Hexagonal Lu3Ni8Al from first principles

The starting structure is Materials Project mp-1192322.

VASP relaxed the atoms and the lattice in PBE, with PBE PAW potentials (Al, Ni_pv, Lu_3), a 520 eV cutoff, Gaussian smearing of 0.1 eV and 6×6×2 k-points along the computed cell's own vectors. The spins are collinear and spin–orbit coupling is left out, so no moment has an orbital part. An atom's moment is the part within a sphere round it, so the atoms' moments needn't add up to the cell's.

Computing times, on virtual CPUs of a shared Intel Xeon server
Method | k-points | Work | Runs | Total CPU time
PBE (VASP) | 6×6×2 | 1 cell of 24 atoms, relaxed | 2 | 3.2 h
A total includes any relaxation, mostly from another method's geometry, and further runs for band edges, spin states, other properties or references, whose cells and meshes can differ.

The PBE formation energy is against the pure elements, each relaxed by the same method, and has no fitted corrections. In a test on known compounds, such values lay typically 0.05 eV per atom from measured enthalpies, and over 0.18 in one case of ten. It doesn't show whether the crystal is stable against other compounds.

Net spin moment of the 24-atom cell: PBE gives 0.00 μB
Formation energy: PBE gives −0.519 eV/atom
Volume: PBE gives 14.19 Å³ per atom

In PBE the state given has no atom with a moment of 0.1 μB or more, and no gap or one of under 0.1 eV. Its spins started with sizes of 1.5 μB on Ni. The crystal was relaxed from a start with parallel spins. No antiparallel start was tried, and one might keep its moments. The relaxation kept the symmetry of the atoms and their starting spins. Any distortions of under 0.02 Å were then averaged out.

The crystal is hexagonal (P63/mmc). Its 24-atom cell in JSON:
{"lattice_angstrom": [[4.9837, 0.0, 0.0], [-2.4919, 4.316, 0.0], [0.0, 0.0, 15.8372]], "species": ["Al", "Al", "Ni", "Ni", "Ni", "Ni", "Ni", "Ni", "Ni", "Ni", "Ni", "Ni", "Ni", "Ni", "Ni", "Ni", "Ni", "Ni", "Lu", "Lu", "Lu", "Lu", "Lu", "Lu"], "fractional": [[0.6667, 0.3333, 0.75], [0.3333, 0.6667, 0.25], [0.8337, 0.6674, 0.8746], [0.3326, 0.1663, 0.8746], [0.8337, 0.1663, 0.8746], [0.1663, 0.3326, 0.1254], [0.6674, 0.8337, 0.1254], [0.1663, 0.8337, 0.1254], [0.1663, 0.3326, 0.3746], [0.6674, 0.8337, 0.3746], [0.1663, 0.8337, 0.3746], [0.8337, 0.6674, 0.6254], [0.3326, 0.1663, 0.6254], [0.8337, 0.1663, 0.6254], [0.0, 0.0, 0.75], [0.0, 0.0, 0.25], [0.0, 0.0, 0.0], [0.0, 0.0, 0.5], [0.6667, 0.3333, 0.4583], [0.3333, 0.6667, 0.5417], [0.3333, 0.6667, 0.9583], [0.6667, 0.3333, 0.0417], [0.6667, 0.3333, 0.25], [0.3333, 0.6667, 0.75]]}

Spin moments in μB, in the same order of atoms:
PBE: 0.00 0.00 0.00 0.00 0.00 0.00 0.00 0.00 0.00 0.00 0.00 0.00 0.00 0.00 0.00 0.00 0.00 0.00 0.00 0.00 0.00 0.00 0.00 0.00